Computed properties of ZnCdGe2N4 (Pc)

ZnCdGe2N4 was derived from ZnGeN2 (Pna21) by replacing 50% of the Zn by Cd in an ordered pattern.

Method
HSE06: hybrid DFT (VASP), gave the structure
r2SCAN: meta-GGA DFT (VASP), relaxed for itself
SevenNet-0: machine-learned potential, relaxed for itself

Computing times, on virtual CPUs of a shared Intel Xeon server
Method | k-points | One run
HSE06 (VASP) | 3×2×3 | not given
r2SCAN (VASP) | 5×4×5 | not given
GLLB-SC (GPAW) | 5×4×5 | 3.6 min on 4 CPUs
PBEsol0 (VASP) | 3×2×3 | not given
G0W0@r2SCAN (VASP) | 3×2×3 | not given
evGW0@PBEsol (VASP) | 2×2×2 | not given
SevenNet-0 | n/a | under 1 s on 1 CPU
One run is the wall time to compute the 16-atom cell from scratch, at fixed geometry with those k-points, plus any analysis of its bands, orbitals and charges, which differs between methods. Semilocal runs correct the energies, forces and stresses of HSE06 (VASP) for a coarse k-mesh, and a single run's time leaves them out.

The HSE06 k-mesh is coarse, which can put its gap about 0.1 eV off.

Properties
Property | HSE06 | r2SCAN | SevenNet-0
Band gap (eV) | 2.80 | 1.82 | n/a
Formation energy (eV/atom) | −0.155 | −0.233 | −0.103
Volume per atom (Å³) | 12.23 | 12.28 | 12.66
Bulk modulus (GPa) | n/a | n/a | 149
Harmonic-mean electron mass (m_e) | n/a | 0.171 | n/a
Harmonic-mean hole mass (m_e) | n/a | 0.51 | n/a

In HSE06 the gap is direct; the valence edge is mainly N p. The self-consistent evGW0@PBEsol in the program VASP gives a band gap of 2.58 eV.

Stability
At 0 K, SevenNet-0 finds no imaginary vibration in a supercell of 32 atoms. Its HSE06 energy of mixing from ZnGeN2 and CdGeN2 in the Pna21 structure is +16 meV/atom.

Structure
data_ZnCdGe2N4
_symmetry_space_group_name_H-M 'Pc'
_symmetry_Int_Tables_number 7
_cell_length_a 5.303
_cell_length_b 5.542
_cell_length_c 8.507
_cell_angle_alpha 90
_cell_angle_beta 128.51
_cell_angle_gamma 90
loop_
_atom_site_label
_atom_site_fract_x
_atom_site_fract_y
_atom_site_fract_z
N1 0.0438 0.2123 0.8927
N2 0.7461 0.3247 0.0939
N3 0.434 0.1442 0.3561
N4 0.2718 0.6403 0.1564
Cd1 0.8778 0.1687 0.3761
Zn1 0.6261 0.664 0.1248
Ge1 0.3744 0.1843 0.8744
Ge2 0.1259 0.3263 0.1255